Relaxed structures: Ti8NbVCo2

Biaxial strain was applied to Ti8NbVCo2 in the (001) plane. Positive strain is tensile. The atoms and the rest of the lattice relaxed, so that the only stress is the imposed one.

Ti8NbVCo2 (I4/mmm), +1% biaxial strain in the (001) plane, relaxed in PBEsol:
{"group": "I4/mmm", "cell": {"a": 4.353, "c": 18.988}, "sites": [["Co", "4d", 0, 0.5, 0.25], ["Nb", "2b", 0, 0, 0.5], ["Ti", "4e", 0, 0, 0.1749], ["Ti", "4e", 0, 0, 0.323], ["Ti", "8g", 0, 0.5, 0.0834], ["V", "2a", 0, 0, 0]]}

Ti8NbVCo2 (I4/mmm), +2% biaxial strain in the (001) plane, relaxed in PBEsol:
{"group": "I4/mmm", "cell": {"a": 4.396, "c": 18.778}, "sites": [["Co", "4d", 0, 0.5, 0.25], ["Nb", "2b", 0, 0, 0.5], ["Ti", "4e", 0, 0, 0.1745], ["Ti", "4e", 0, 0, 0.3231], ["Ti", "8g", 0, 0.5, 0.0829], ["V", "2a", 0, 0, 0]]}

Ti8NbVCo2 (I4/mmm), +3% biaxial strain in the (001) plane, relaxed in PBEsol:
{"group": "I4/mmm", "cell": {"a": 4.439, "c": 18.559}, "sites": [["Co", "4d", 0, 0.5, 0.25], ["Nb", "2b", 0, 0, 0.5], ["Ti", "4e", 0, 0, 0.174], ["Ti", "4e", 0, 0, 0.3231], ["Ti", "8g", 0, 0.5, 0.0823], ["V", "2a", 0, 0, 0]]}

Ti8NbVCo2 (I4/mmm), +3% biaxial strain in the (001) plane, other dimensions held, relaxed in PBEsol:
{"group": "I4/mmm", "cell": {"a": 4.439, "c": 19.209}, "sites": [["Co", "4d", 0, 0.5, 0.25], ["Nb", "2b", 0, 0, 0.5], ["Ti", "4e", 0, 0, 0.1753], ["Ti", "4e", 0, 0, 0.3228], ["Ti", "8g", 0, 0.5, 0.0827], ["V", "2a", 0, 0, 0]]}
